Relaxed structures: Zr3Mo3GaSn

Hydrostatic pressure was applied to Zr3Mo3GaSn. The atoms and the lattice relaxed at each pressure.

Zr3Mo3GaSn (R3), at 3 GPa, relaxed in PBEsol (Quantum ESPRESSO):
{"group": "R3", "cell": {"a": 7.385, "c": 8.931}, "sites": [["Ga", "3a", 0, 0, 0.5061], ["Mo", "9b", 0.0823, 0.6672, 0.4159], ["Sn", "3a", 0, 0, 0.9943], ["Zr", "9b", 0.0073, 0.2623, 0.2506]]}

Zr3Mo3GaSn (R3), at 6 GPa, relaxed in PBEsol (Quantum ESPRESSO):
{"group": "R3", "cell": {"a": 7.342, "c": 8.883}, "sites": [["Ga", "3a", 0, 0, 0.5059], ["Mo", "9b", 0.0825, 0.6673, 0.4158], ["Sn", "3a", 0, 0, 0.9945], ["Zr", "9b", 0.0073, 0.2618, 0.2508]]}

Zr3Mo3GaSn (R3), at 9 GPa, relaxed in PBEsol (Quantum ESPRESSO):
{"group": "R3", "cell": {"a": 7.302, "c": 8.838}, "sites": [["Ga", "3a", 0, 0, 0.5056], ["Mo", "9b", 0.0827, 0.6673, 0.4156], ["Sn", "3a", 0, 0, 0.9946], ["Zr", "9b", 0.0072, 0.2614, 0.2509]]}

Zr3Mo3GaSn (R3), at 12 GPa, relaxed in PBEsol (Quantum ESPRESSO):
{"group": "R3", "cell": {"a": 7.265, "c": 8.797}, "sites": [["Ga", "3a", 0, 0, 0.5054], ["Mo", "9b", 0.0829, 0.6673, 0.4155], ["Sn", "3a", 0, 0, 0.9948], ["Zr", "9b", 0.0072, 0.261, 0.2511]]}
